Relaxed structures: ZrSiO4

In ZrSiO4, one O atom in 24 was replaced by H or C. All runs used one cell of 36 atoms, in which the atoms and the lattice relaxed.

ZrSiO4 (I41/amd), relaxed in r2SCAN0:
{"group": "I4_1/amd", "origin": 2, "cell": {"a": 6.588, "c": 5.954}, "sites": [["O", "16h", 0, 0.0661, 0.1959], ["Si", "4b", 0, 0.25, 0.375], ["Zr", "4a", 0, 0.25, 0.875]]}

H substituting for O in ZrSiO4 (I41/amd), 1 in 24, spin-polarized, relaxed in HSE06:
36
Lattice="0 6.6276 0.0413 6.6154 0 0 3.3077 3.2575 -9" pbc="T T T"
Si 6.615 6.579 -8.87
O 5.402 3.274 -8.614
O 7.829 3.274 -8.614
O 5.385 6.7 -7.829
O 7.846 6.7 -7.829
Si 6.615 3.313 -7.527
Zr 3.308 6.602 -7.468
O 3.308 4.511 -7.086
O 3.308 8.702 -7.082
O 6.615 4.537 -6.449
O 6.615 8.736 -6.385
Si 3.308 3.279 -6.036
Zr 6.615 6.636 -5.95
O 2.094 6.618 -5.536
O 4.521 6.618 -5.536
O 2.083 3.259 -4.97
O 4.532 3.259 -4.97
Zr 6.615 3.29 -4.519
Si 3.308 6.612 -4.467
O 6.615 5.383 -4.063
O 6.615 7.818 -4.058
O 3.308 5.373 -3.421
O 3.308 7.791 -3.343
Zr 3.308 3.267 -3.09
Si 6.615 6.6 -2.984
O 1.219 3.263 -2.584
O 5.397 3.263 -2.584
O 1.215 6.606 -1.909
O 5.4 6.606 -1.909
Si 6.615 3.303 -1.507
Zr 3.308 6.472 -1.546
O 3.308 4.358 -1.102
H 3.308 2.01 -0.531
O 6.615 2.102 -0.411
O 6.615 4.528 -0.431
Zr 6.615 6.63 0.017

H substituting for O in ZrSiO4 (I41/amd), 1 in 24, spin-polarized, relaxed in PBEsol:
36
Lattice="0 6.628 0.0325 6.614 0 0 3.307 3.2697 -9.0076" pbc="T T T"
Si 6.614 6.56 -8.895
O 5.399 3.287 -8.626
O 7.829 3.287 -8.626
O 5.379 6.697 -7.844
O 7.848 6.697 -7.844
Si 6.614 3.321 -7.529
Zr 3.307 6.612 -7.478
O 3.307 4.524 -7.098
O 3.307 8.709 -7.101
O 6.614 4.546 -6.442
O 6.614 8.736 -6.393
Si 3.307 3.289 -6.041
Zr 6.614 6.642 -5.964
O 2.088 6.636 -5.546
O 4.526 6.636 -5.546
O 2.08 3.269 -4.963
O 4.534 3.269 -4.963
Zr 6.614 3.298 -4.519
Si 3.307 6.634 -4.469
O 6.614 5.385 -4.073
O 6.614 7.832 -4.07
O 3.307 5.379 -3.424
O 3.307 7.811 -3.327
Zr 3.307 3.286 -3.097
Si 6.614 6.608 -2.99
O 1.226 3.268 -2.592
O 5.388 3.268 -2.592
O 1.22 6.613 -1.907
O 5.393 6.613 -1.907
Si 6.614 3.308 -1.508
Zr 3.307 6.463 -1.535
O 3.307 4.357 -1.116
H 3.307 1.99 -0.65
O 6.614 2.101 -0.407
O 6.614 4.539 -0.429
Zr 6.614 6.633 0.012

H substituting for O in ZrSiO4 (I41/amd), 1 in 24, spin-polarized, relaxed in r2SCAN:
36
Lattice="0 6.6357 0.0369 6.6228 0 0 3.3114 3.2677 -9.0317" pbc="T T T"
Si 6.623 6.59 -8.91
O 5.406 3.283 -8.637
O 7.84 3.283 -8.637
O 5.389 6.707 -7.87
O 7.857 6.707 -7.87
Si 6.623 3.318 -7.552
Zr 3.311 6.613 -7.497
O 3.311 4.522 -7.104
O 3.311 8.714 -7.103
O 6.623 4.546 -6.476
O 6.623 8.744 -6.417
Si 3.311 3.288 -6.056
Zr 6.623 6.644 -5.975
O 2.094 6.63 -5.553
O 4.529 6.63 -5.553
O 2.084 3.269 -4.989
O 4.539 3.269 -4.989
Zr 6.623 3.297 -4.534
Si 3.311 6.625 -4.486
O 6.623 5.389 -4.072
O 6.623 7.833 -4.07
O 3.311 5.383 -3.441
O 3.311 7.81 -3.366
Zr 3.311 3.278 -3.099
Si 6.623 6.611 -2.997
O 1.223 3.268 -2.587
O 5.399 3.268 -2.587
O 1.219 6.618 -1.923
O 5.404 6.618 -1.923
Zr 3.311 6.486 -1.552
Si 6.623 3.308 -1.512
O 3.311 4.37 -1.103
H 3.311 2.018 -0.57
O 6.623 2.103 -0.417
O 6.623 4.538 -0.44
Zr 6.623 6.637 0.015

H substituting for O in ZrSiO4 (I41/amd), 1 in 24, spin-polarized, relaxed in r2SCAN+rVV10:
36
Lattice="0 6.6166 0.0374 6.6068 0 0 3.3034 3.2576 -9.0236" pbc="T T T"
Si 6.607 6.567 -8.904
O 5.391 3.273 -8.629
O 7.822 3.273 -8.629
O 5.374 6.689 -7.864
O 7.84 6.689 -7.864
Si 6.607 3.308 -7.545
Zr 3.303 6.593 -7.49
O 3.303 4.51 -7.097
O 3.303 8.686 -7.094
O 6.607 4.536 -6.47
O 6.607 8.717 -6.411
Si 3.303 3.277 -6.049
Zr 6.607 6.626 -5.971
O 2.086 6.609 -5.548
O 4.521 6.609 -5.548
O 2.076 3.259 -4.984
O 4.53 3.259 -4.984
Zr 6.607 3.288 -4.528
Si 3.303 6.604 -4.482
O 6.607 5.371 -4.066
O 6.607 7.813 -4.066
O 3.303 5.364 -3.437
O 3.303 7.788 -3.363
Zr 3.303 3.267 -3.093
Si 6.607 6.593 -2.993
O 1.223 3.258 -2.583
O 5.384 3.258 -2.583
O 1.218 6.601 -1.921
O 5.389 6.601 -1.921
Si 6.607 3.299 -1.51
Zr 3.303 6.471 -1.549
O 3.303 4.358 -1.103
H 3.303 2.005 -0.575
O 6.607 2.096 -0.416
O 6.607 4.529 -0.44
Zr 6.607 6.618 0.016

H substituting for O in ZrSiO4 (I41/amd), 1 in 24, spin-polarized, relaxed in r2SCAN0:
36
Lattice="0 6.5962 0.0463 6.589 0 0 3.2945 3.2352 -8.9769" pbc="T T T"
Si 6.589 6.555 -8.844
O 5.38 3.253 -8.589
O 7.798 3.253 -8.589
O 5.362 6.669 -7.812
O 7.816 6.669 -7.812
Si 6.589 3.293 -7.509
Zr 3.294 6.561 -7.448
O 3.294 4.48 -7.062
O 3.294 8.65 -7.052
O 6.589 4.514 -6.44
O 6.589 8.689 -6.37
Si 3.294 3.254 -6.017
Zr 6.589 6.601 -5.933
O 2.085 6.571 -5.516
O 4.504 6.571 -5.516
O 2.073 3.237 -4.961
O 4.516 3.237 -4.961
Zr 6.589 3.272 -4.506
Si 3.294 6.564 -4.456
O 6.589 5.353 -4.043
O 6.589 7.78 -4.039
O 3.294 5.34 -3.407
O 3.294 7.743 -3.346
Zr 3.294 3.24 -3.072
Si 6.589 6.566 -2.973
O 1.214 3.247 -2.57
O 5.375 3.247 -2.57
O 1.21 6.574 -1.906
O 5.379 6.574 -1.906
Si 6.589 3.288 -1.501
Zr 3.294 6.458 -1.543
O 3.294 4.35 -1.09
H 3.294 2.007 -0.504
O 6.589 2.091 -0.412
O 6.589 4.509 -0.433
Zr 6.589 6.597 0.022

C substituting for O in ZrSiO4 (I41/amd), 1 in 24, spin-polarized, relaxed in HSE06:
36
Lattice="0 6.6642 0.0346 6.6109 0 0 3.3055 3.2851 -8.9944" pbc="T T T"
Si 6.611 6.711 -8.886
O 5.387 3.251 -8.569
O 7.835 3.251 -8.569
O 5.389 6.766 -7.825
O 7.833 6.766 -7.825
Si 6.611 3.319 -7.501
Zr 3.305 6.64 -7.463
O 3.305 4.531 -7.073
O 3.305 8.749 -7.047
O 6.611 4.558 -6.44
O 6.611 8.792 -6.347
Si 3.305 3.305 -6.013
Zr 6.611 6.671 -5.952
O 2.091 6.632 -5.55
O 4.52 6.632 -5.55
O 2.094 3.304 -4.924
O 4.517 3.304 -4.924
Zr 6.611 3.315 -4.505
Si 3.305 6.632 -4.485
O 6.611 5.417 -4.066
O 6.611 7.862 -4.046
O 3.305 5.392 -3.438
O 3.305 7.853 -3.417
Zr 3.305 3.289 -3.043
Si 6.611 6.632 -2.982
O 1.219 3.302 -2.571
O 5.392 3.302 -2.571
O 1.211 6.626 -1.906
O 5.4 6.626 -1.906
Si 6.611 3.319 -1.487
Zr 3.305 6.549 -1.539
O 3.305 4.509 -1.088
C 3.305 1.972 -0.92
O 6.611 2.107 -0.403
O 6.611 4.542 -0.412
Zr 6.611 6.657 0.022

C substituting for O in ZrSiO4 (I41/amd), 1 in 24, spin-polarized, relaxed in PBEsol:
36
Lattice="0 6.6565 0.0411 6.614 0 0 3.307 3.2726 -9.005" pbc="T T T"
Si 6.614 6.684 -8.892
O 5.387 3.251 -8.591
O 7.841 3.251 -8.591
O 5.387 6.754 -7.824
O 7.841 6.754 -7.824
Si 6.614 3.318 -7.511
Zr 3.307 6.623 -7.468
O 3.307 4.521 -7.085
O 3.307 8.726 -7.057
O 6.614 4.557 -6.438
O 6.614 8.774 -6.35
Si 3.307 3.291 -6.016
Zr 6.614 6.662 -5.956
O 2.088 6.616 -5.558
O 4.526 6.616 -5.558
O 2.089 3.289 -4.922
O 4.525 3.289 -4.922
Zr 6.614 3.308 -4.507
Si 3.307 6.613 -4.486
O 6.614 5.403 -4.071
O 6.614 7.857 -4.052
O 3.307 5.37 -3.432
O 3.307 7.838 -3.409
Zr 3.307 3.271 -3.033
Si 6.614 6.623 -2.981
O 1.223 3.295 -2.576
O 5.391 3.295 -2.576
O 1.216 6.619 -1.897
O 5.398 6.619 -1.897
Si 6.614 3.316 -1.484
Zr 3.307 6.542 -1.538
O 3.307 4.502 -1.09
C 3.307 1.965 -0.928
O 6.614 2.102 -0.392
O 6.614 4.545 -0.402
Zr 6.614 6.65 0.028

C substituting for O in ZrSiO4 (I41/amd), 1 in 24, spin-polarized, relaxed in r2SCAN:
36
Lattice="0 6.6689 0.0369 6.6197 0 0 3.3099 3.2845 -9.0262" pbc="T T T"
Si 6.62 6.712 -8.917
O 5.392 3.254 -8.595
O 7.847 3.254 -8.595
O 5.394 6.77 -7.858
O 7.846 6.77 -7.858
Si 6.62 3.321 -7.527
Zr 3.31 6.641 -7.488
O 3.31 4.533 -7.091
O 3.31 8.749 -7.063
O 6.62 4.563 -6.468
O 6.62 8.794 -6.375
Si 3.31 3.304 -6.032
Zr 6.62 6.674 -5.972
O 2.091 6.632 -5.564
O 4.528 6.632 -5.564
O 2.094 3.303 -4.946
O 4.526 3.303 -4.946
Zr 6.62 3.316 -4.519
Si 3.31 6.631 -4.501
O 6.62 5.417 -4.073
O 6.62 7.869 -4.053
O 3.31 5.39 -3.453
O 3.31 7.857 -3.436
Zr 3.31 3.285 -3.047
Si 6.62 6.636 -2.991
O 1.222 3.304 -2.573
O 5.398 3.304 -2.573
O 1.215 6.63 -1.917
O 5.405 6.63 -1.917
Si 6.62 3.321 -1.49
Zr 3.31 6.557 -1.545
O 3.31 4.516 -1.083
C 3.31 1.977 -0.922
O 6.62 2.106 -0.408
O 6.62 4.549 -0.417
Zr 6.62 6.661 0.025

C substituting for O in ZrSiO4 (I41/amd), 1 in 24, spin-polarized, relaxed in r2SCAN+rVV10:
36
Lattice="0 6.6515 0.0375 6.6031 0 0 3.3016 3.275 -9.0191" pbc="T T T"
Si 6.603 6.694 -8.908
O 5.377 3.242 -8.589
O 7.829 3.242 -8.589
O 5.378 6.756 -7.851
O 7.828 6.756 -7.851
Si 6.603 3.312 -7.522
Zr 3.302 6.622 -7.481
O 3.302 4.522 -7.086
O 3.302 8.723 -7.056
O 6.603 4.555 -6.465
O 6.603 8.769 -6.369
Si 3.302 3.294 -6.027
Zr 6.603 6.657 -5.967
O 2.084 6.613 -5.558
O 4.519 6.613 -5.558
O 2.086 3.294 -4.942
O 4.517 3.294 -4.942
Zr 6.603 3.307 -4.515
Si 3.302 6.612 -4.497
O 6.603 5.4 -4.069
O 6.603 7.852 -4.049
O 3.302 5.372 -3.451
O 3.302 7.837 -3.432
Zr 3.302 3.275 -3.043
Si 6.603 6.618 -2.989
O 1.221 3.295 -2.57
O 5.382 3.295 -2.57
O 1.214 6.613 -1.916
O 5.389 6.613 -1.916
Si 6.603 3.313 -1.488
Zr 3.302 6.538 -1.544
O 3.302 4.504 -1.084
C 3.302 1.969 -0.919
O 6.603 2.099 -0.407
O 6.603 4.539 -0.417
Zr 6.603 6.643 0.026

C substituting for O in ZrSiO4 (I41/amd), 1 in 24, spin-polarized, relaxed in r2SCAN0:
36
Lattice="0 6.6368 0.0344 6.582 0 0 3.291 3.2717 -8.974" pbc="T T T"
Si 6.582 6.689 -8.865
O 5.362 3.233 -8.544
O 7.802 3.233 -8.544
O 5.364 6.743 -7.813
O 7.8 6.743 -7.813
Si 6.582 3.304 -7.484
Zr 3.291 6.613 -7.446
O 3.291 4.512 -7.053
O 3.291 8.71 -7.024
O 6.582 4.542 -6.434
O 6.582 8.755 -6.336
Si 3.291 3.291 -5.999
Zr 6.582 6.644 -5.939
O 2.081 6.603 -5.533
O 4.501 6.603 -5.533
O 2.084 3.291 -4.918
O 4.498 3.291 -4.918
Zr 6.582 3.301 -4.494
Si 3.291 6.604 -4.476
O 6.582 5.394 -4.052
O 6.582 7.831 -4.031
O 3.291 5.368 -3.436
O 3.291 7.82 -3.416
Zr 3.291 3.275 -3.036
Si 6.582 6.604 -2.976
O 1.215 3.289 -2.56
O 5.367 3.289 -2.56
O 1.207 6.598 -1.908
O 5.375 6.598 -1.908
Si 6.582 3.305 -1.483
Zr 3.291 6.521 -1.537
O 3.291 4.493 -1.082
C 3.291 1.966 -0.911
O 6.582 2.097 -0.408
O 6.582 4.524 -0.417
Zr 6.582 6.628 0.023
